Ag2In2Sb (P-3m1)

Ag2In2Sb was modelled from Au2In2Sb (P-3m1; itself made from Au3In2 by substitution) by replacing Au by Ag.

Method
Structure relaxed by r2SCAN in our DFT code. Also run on that structure: RPA@r2SCAN (VASP). Relaxed separately: PBEsol (our DFT code) and the machine-learned potential MACE-MPA-0.

Computing times, on virtual CPUs of a shared Intel Xeon server
Method | k-points | One run
r2SCAN (our DFT code) | 9×9×5 | 2.6 min on 1 CPU
r2SCAN (VASP) | 9×9×5 | not given
PBEsol (our DFT code) | 9×9×5 | 86 s on 1 CPU
r2SCAN+rVV10 (our DFT code) | 9×9×5 | 61 s on 1 CPU
HSE06 (our DFT code) | 7×7×4 | 2.4 min on 2 CPUs
RPA@r2SCAN (VASP) | n/a | not given
MACE-MPA-0 | n/a | under 1 s on 1 CPU
One run is the wall time to compute the 5-atom cell from scratch, at fixed geometry with those k-points, plus any analysis of its bands, orbitals and charges, which differs between methods. The RPA's time for a cell covers about twenty starts of its program, on the primitive cell and several k-meshes, which count as one run.

A machine-learned potential finds that this structure, once disturbed, distorts and gains at least 9 meV per atom. The RPA's numerical error is about 5 meV per atom in a crystal with a clear gap and 15 in one without, or at times three times that, so it doesn't resolve smaller differences. The density of states is a broadened average over interpolated bands, and can be 20% or more from the value at the Fermi level itself.

Structure
The crystal is trigonal (P-3m1). Its primitive cell in fractional coordinates:
a, b, c = 4.56, 4.56, 6.761 Å; α, β, γ = 90°, 90°, 120°
In 0.6667 0.3333 0.3605
In 0.3333 0.6667 0.6395
Sb 0 0 0
Ag 0.6667 0.3333 0.8027
Ag 0.3333 0.6667 0.1973

Stability
At 0 K, r2SCAN finds no imaginary vibration at the zone centre, though PBEsol finds almost no stiffness against one strain. In r2SCAN it is unstable against its elements.

Properties
Property | r2SCAN | PBEsol | RPA@r2SCAN | MACE-MPA-0
Formation energy (eV/atom) | 0.071 | 0.069 | 0.099 | 0.035
Volume per atom (Å³) | 24.35 | 23.54 | n/a | 25.15
Density of states at E_F (states/eV per atom) | 0.44 | 0.46 | n/a | n/a
Highest phonon at Γ (cm⁻¹) | 122 | 127 | n/a | 113

It has no band gap in r2SCAN. It has none in HSE06 either.